Relaxed structures: TaNbAl6

One point defect at a time was put into TaNbAl6: Nb-on-Al antisite (next to 8 Al, 3 Nb and 1 Ta); Ta-on-Al antisite (next to 8 Al, 3 Nb and 1 Ta); Al vacancy (next to 8 Al, 1 Nb and 3 Ta). The perfect cell has 24 atoms. Its lattice was held, and the atoms relaxed.

A neutral Ta-on-Al antisite (next to 8 Al, 3 Nb and 1 Ta) in TaNbAl6 (C2/m), 24-atom cell, relaxed in PBEsol (VASP):
24
Lattice="4.6767 5.7399 0.01 -4.6767 5.7399 -0.01 -3.1463 0 6.9772" pbc="T T T"
Ta -0.01 3.822 0.008
Ta -0.01 7.658 0.008
Al -2.73 3.838 0.839
Al -2.73 7.642 0.839
Al 1.906 5.74 0.868
Al -0.784 1.921 1.746
Al -0.784 9.559 1.746
Al -0.757 5.74 1.754
Al 1.17 3.786 2.598
Al -3.541 5.74 2.604
Al 1.17 7.694 2.598
Nb -1.54 3.845 3.489
Nb 3.081 5.74 3.486
Nb -1.54 7.634 3.489
Al -4.295 3.838 4.385
Ta 0.388 5.74 4.364
Al -4.295 7.641 4.385
Al -2.39 1.915 5.222
Al -2.319 5.74 5.248
Al -2.39 9.564 5.222
Al -0.429 3.806 6.134
Al -5.071 5.74 6.114
Al -0.429 7.674 6.134
Ta 1.502 5.74 6.975

A neutral Al vacancy (next to 8 Al, 1 Nb and 3 Ta) in TaNbAl6 (C2/m), 24-atom cell, relaxed in PBEsol (VASP):
23
Lattice="4.6767 5.7399 0.01 -4.6767 5.7399 -0.01 -3.1463 0 6.9772" pbc="T T T"
Ta 0.045 3.777 0.008
Ta 4.622 5.74 0.027
Ta 0.045 7.702 0.008
Al -2.683 3.93 0.772
Al -2.683 7.55 0.772
Al 1.933 5.74 0.887
Al -0.808 5.74 1.675
Al -0.786 1.923 1.764
Al -0.786 9.557 1.764
Al 1.158 3.763 2.623
Al -3.524 5.74 2.611
Al 1.158 7.717 2.623
Nb 3.078 5.74 3.447
Nb -1.576 3.837 3.499
Nb -1.576 7.642 3.499
Al 0.358 5.74 4.339
Al -4.34 3.924 4.453
Al -4.34 7.556 4.453
Al -2.314 1.851 5.238
Al -2.314 9.629 5.238
Al -2.441 5.74 5.257
Al -0.41 3.821 6.109
Al -0.41 7.659 6.109
